Relaxed structures: Pb2CdSe2Te

Films of Pb2CdSe2Te with (010) faces were cut to different thicknesses. Each has the bulk's composition, and bare surfaces. Indices refer to the conventional cell of the ordered crystal (Immm). The in-plane lattice was held at the bulk's, and all atoms relaxed.

Pb2CdSe2Te (Immm), relaxed in r2SCAN:
{"group": "Immm", "cell": {"a": 4.34, "b": 6.145, "c": 13.002}, "sites": [["Cd", "2a", 0, 0, 0], ["Pb", "4i", 0, 0, 0.3214], ["Se", "4j", 0, 0.5, 0.3504], ["Te", "2d", 0, 0.5, 0]]}

Pb2CdSe2Te (Immm), relaxed in PBEsol:
{"group": "Immm", "cell": {"a": 4.293, "b": 6.066, "c": 12.818}, "sites": [["Cd", "2a", 0, 0, 0], ["Pb", "4i", 0, 0, 0.3206], ["Se", "4j", 0, 0.5, 0.3511], ["Te", "2d", 0, 0.5, 0]]}

The (010) surface of Pb2CdSe2Te (Immm), 6.1 Å film, relaxed in r2SCAN:
12
Lattice="13.002 0 0 0 4.3407 0 0 0 16.0327" pbc="T T F"
Te 0 4.34 5.845
Pb 2.348 2.17 6.417
Pb 10.654 2.17 6.417
Se 4.642 4.34 6.849
Se 8.361 4.34 6.849
Cd 6.501 2.17 7.309
Cd 0 4.34 8.724
Se 1.859 2.17 9.184
Se 11.143 2.17 9.184
Pb 4.153 4.34 9.616
Pb 8.849 4.34 9.616
Te 6.501 2.17 10.187

The (010) surface of Pb2CdSe2Te (Immm), 6.1 Å film, relaxed in PBEsol:
12
Lattice="12.8177 0 0 0 4.2933 0 0 0 16.0327" pbc="T T F"
Te 0 4.292 5.868
Pb 2.317 2.146 6.46
Pb 10.501 2.146 6.46
Se 4.582 4.292 6.808
Se 8.236 4.292 6.808
Cd 6.409 2.146 7.306
Cd 0 4.292 8.726
Se 1.827 2.146 9.224
Se 10.991 2.146 9.224
Pb 4.092 4.292 9.572
Pb 8.726 4.292 9.572
Te 6.409 2.146 10.165

The (010) surface of Pb2CdSe2Te (Immm), 9.1 Å film, relaxed in r2SCAN:
18
Lattice="13.002 0 0 0 4.3407 0 0 0 19.0655" pbc="T T F"
Se 4.599 4.34 6.434
Se 8.403 4.34 6.434
Pb 2.411 2.169 6.604
Cd 6.501 2.169 6.622
Pb 10.591 2.169 6.604
Te 0 4.34 6.635
Se 2.045 2.169 9.533
Te 6.501 2.169 9.533
Se 10.957 2.169 9.533
Cd 0 4.34 9.533
Pb 4.255 4.34 9.533
Pb 8.747 4.34 9.533
Cd 6.501 2.169 12.443
Te 0 4.34 12.43
Pb 2.411 2.169 12.461
Pb 10.591 2.169 12.461
Se 4.599 4.34 12.632
Se 8.403 4.34 12.632

The (010) surface of Pb2CdSe2Te (Immm), 9.1 Å film, relaxed in PBEsol:
18
Lattice="12.8177 0 0 0 4.2933 0 0 0 19.0655" pbc="T T F"
Se 4.538 4.292 6.462
Se 8.279 4.292 6.462
Pb 2.383 2.146 6.627
Pb 10.434 2.146 6.627
Cd 6.409 2.146 6.654
Te 0 4.292 6.661
Se 1.989 2.146 9.533
Te 6.409 2.146 9.533
Se 10.829 2.146 9.533
Cd 0 4.292 9.533
Pb 4.179 4.292 9.533
Pb 8.639 4.292 9.533
Pb 2.383 2.146 12.438
Cd 6.409 2.146 12.412
Pb 10.434 2.146 12.438
Te 0 4.292 12.404
Se 4.538 4.292 12.603
Se 8.279 4.292 12.603

The (010) surface of Pb2CdSe2Te (Immm), 12.1 Å film, relaxed in r2SCAN:
24
Lattice="13.002 0 0 0 4.3407 0 0 0 22.0982" pbc="T T F"
Te 0 4.339 6.082
Pb 2.351 2.168 6.331
Pb 10.651 2.168 6.331
Se 4.666 4.339 6.681
Se 8.336 4.339 6.681
Cd 6.501 2.168 7.04
Cd 0 4.338 9.021
Se 1.965 2.168 9.102
Se 11.037 2.168 9.102
Pb 4.164 4.339 9.497
Pb 8.838 4.339 9.497
Te 6.501 2.168 10.022
Te 0 4.34 12.076
Pb 2.337 2.17 12.602
Pb 10.665 2.17 12.602
Se 4.536 4.34 12.997
Se 8.466 4.34 12.997
Cd 6.501 2.17 13.077
Cd 0 4.34 15.058
Se 1.835 2.17 15.418
Se 11.167 2.17 15.418
Pb 4.15 4.34 15.767
Pb 8.852 4.34 15.767
Te 6.501 2.17 16.016

The (010) surface of Pb2CdSe2Te (Immm), 12.1 Å film, relaxed in PBEsol:
24
Lattice="12.8177 0 0 0 4.2933 0 0 0 22.0982" pbc="T T F"
Te 0 4.292 6.188
Pb 2.338 2.145 6.447
Pb 10.48 2.145 6.447
Se 4.599 4.292 6.694
Se 8.218 4.292 6.694
Cd 6.409 2.145 7.07
Cd 0 4.291 9.08
Se 1.932 2.145 9.223
Se 10.885 2.145 9.223
Pb 4.111 4.292 9.532
Pb 8.707 4.292 9.532
Te 6.409 2.145 10.022
Te 0 4.292 12.077
Pb 2.298 2.146 12.566
Pb 10.52 2.146 12.566
Se 4.477 4.292 12.875
Se 8.341 4.292 12.875
Cd 6.409 2.146 13.018
Cd 0 4.292 15.028
Se 1.809 2.146 15.404
Se 11.008 2.146 15.404
Pb 4.071 4.292 15.651
Pb 8.746 4.292 15.651
Te 6.409 2.146 15.91
